Computed properties of Li2Ge2TaNbO10 (P21/m)

Li2Ge2TaNbO10 was derived from LiGeNbO5 (Pnma) by replacing 50% of the Nb by Ta in an ordered pattern.

Structure relaxed by PBE in the program VASP. Also run on that structure: the hybrid PBE0 (VASP). Relaxed separately: the machine-learned potential SevenNet-l3i5.

Computing times, on virtual CPUs of a shared server
Method | k-points | One run
PBE (VASP) | 3×3×3 | 4.6 min on 6 CPUs
PBE0 (VASP) | 2×2×2 | 9.4 min on 16 CPUs
SevenNet-l3i5 | n/a | 1.8 s on 1 CPU
One run is the wall time to compute the 32-atom cell from scratch, at fixed geometry with those k-points, plus any analysis of its bands, orbitals and charges, which differs between methods.

data_Li2Ge2TaNbO10
_symmetry_space_group_name_H-M 'P21/m'
_symmetry_Int_Tables_number 11
_cell_length_a 7.636
_cell_length_b 6.782
_cell_length_c 7.794
_cell_angle_alpha 90
_cell_angle_beta 90.01
_cell_angle_gamma 90
loop_
_atom_site_label
_atom_site_fract_x
_atom_site_fract_y
_atom_site_fract_z
Li1 0 0 0
Li2 0.5 0 0.5
O1 0.7658 0.0398 0.1249
O2 0.1654 0.25 0.1139
O3 0.3315 0.25 0.6149
O4 0.2668 0.5399 0.3758
O5 0.0008 0.75 0.5579
O6 0.4981 0.25 0.3172
O7 0.0011 0.25 0.8164
O8 0.5015 0.75 0.0568
Ge1 0.6314 0.25 0.1307
Ge2 0.1314 0.75 0.37
Nb1 0.2714 0.25 0.8415
Ta1 0.2284 0.25 0.3417

At 0 K, SevenNet-l3i5 finds no imaginary vibration in a supercell of 64 atoms.

Property | Method and value
Band gap (eV) | PBE gives 3.59, PBE0 gives 5.90
Formation energy (eV/atom) | PBE gives −2.298, SevenNet-l3i5 gives −2.251
Volume per atom (Å³) | PBE gives 12.61, SevenNet-l3i5 gives 12.73
Bulk modulus (GPa) | SevenNet-l3i5 gives 96

In PBE the gap is indirect; the valence edge is mainly O p. mBJ in the program VASP has no result, as it failed a test of convergence.